Crystal record: Tl3GaAlSb5 (Imm2)

Tl3GaAlSb5 was built from In3GaAlSb5 (Imm2; itself made from InSb by substitution) by replacing In by Tl.

r2SCAN: meta-GGA DFT (VASP), gave the structure
PBEsol: plane-wave DFT (VASP), relaxed for itself
PET-MAD-S 1.6: machine-learned potential, relaxed for itself

Computing times, on virtual CPUs of a shared Intel Xeon server
Method | k-points | One run
r2SCAN (VASP) | 7×7×7 | 2.7 min on 8 CPUs
PBEsol (VASP) | 7×7×7 | 3.6 min on 4 CPUs
LAK (VASP) | 7×7×7 | 24 min on 4 CPUs
OFR2 (VASP) | 7×7×7 | 2.9 min on 4 CPUs
HSE06 (VASP) | 4×4×4 | 37 min on 16 CPUs
PET-MAD-S 1.6 | n/a | under 1 s on 1 CPU
One run is the wall time to compute the 10-atom cell from scratch, at fixed geometry with those k-points, plus any analysis of its bands, orbitals and charges, which differs between methods.

The density of states is a broadened average over interpolated bands, and can be 20% or more from the value at the Fermi level itself.

The crystal is orthorhombic (Imm2). Its primitive cell in fractional coordinates:
a, b, c = 4.565, 4.564, 16.581 Å; α, β, γ = 97.91°, 82.09°, 90°
Al 0.5983 0.4017 0.8034
Ga 0.4016 0.5984 0.1968
Tl 0.9998 0.0002 0.0004
Tl 0.197 0.803 0.6061
Tl 0.8033 0.1967 0.3935
Sb 0.6431 0.8569 0.7137
Sb 0.2501 0.2499 0.4997
Sb 0.8569 0.6431 0.2862
Sb 0.4464 0.0536 0.1072
Sb 0.0535 0.4465 0.893

Property | r2SCAN | PBEsol | PET-MAD-S 1.6
Formation energy (eV/atom) | −0.024 | 0.076 | −0.038
Volume per atom (Å³) | 33.89 | 33.40 | 33.96
Bulk modulus (GPa) | n/a | n/a | 44
Density of states at E_F (states/eV per atom) | 0.04 | 0.07 | n/a

It has no band gap in r2SCAN.

At 0 K, PET-MAD-S 1.6 finds no imaginary vibration in a supercell of 40 atoms.